Relaxed structures: AlGa3B2P6

The amount of C in AlGa3B2P6 was varied, by putting it in place of one P atom (site 6 of 6) in cells of 24 and 12 atoms. In each cell the atoms and the lattice relaxed.

C substituting for P (site 6 of 6) in AlGa3B2P6 (Pm), 8.33% C, relaxed in PBE (VASP):
24
Lattice="0 7.0481 0 6.3646 -3.5241 0.0756 -0.1066 -3.5241 -8.9621" pbc="T T T"
B -0.078 -3.224 -8.872
B -0.078 -0.3 -8.872
Al 3.046 1.762 -8.76
Al 2.759 -1.762 -8.74
C 0.694 -1.762 -8.394
P 0.752 1.762 -8.394
P 4.356 -3.513 -7.971
P 4.356 -0.011 -7.971
Ga 0.922 -1.762 -6.37
Ga 1.019 1.762 -6.109
B 4.24 -3.532 -5.963
B 4.24 0.008 -5.963
P 2.294 -0.056 -5.389
P 2.294 3.58 -5.389
P 5.134 -1.762 -5.292
P 5.139 1.762 -5.252
Ga 5.273 -1.762 -2.978
Ga 2.044 -0.005 -3.033
Ga 2.044 3.529 -3.033
Ga 5.303 1.762 -2.859
P 3.182 -1.762 -2.103
P 3.162 1.762 -2.086
P 6.339 -3.47 -1.866
P 6.339 -0.054 -1.866

C substituting for P (site 6 of 6) in AlGa3B2P6 (Pm), 16.7% C, relaxed in PBE (VASP):
12
Lattice="0 3.3258 0 -6.3941 0 -0.0914 0.1288 0 8.9873" pbc="T T T"
B -6.216 0 0.081
Al -3.522 1.663 0.16
C -5.527 1.663 0.497
P -1.906 0 0.917
Ga -5.373 1.663 2.488
B -2.048 0 2.914
P -3.977 0 3.491
P -1.127 1.663 3.608
Ga -4.237 0 5.829
Ga -0.969 1.663 5.97
P -3.053 1.663 6.842
P -6.224 0 7.004
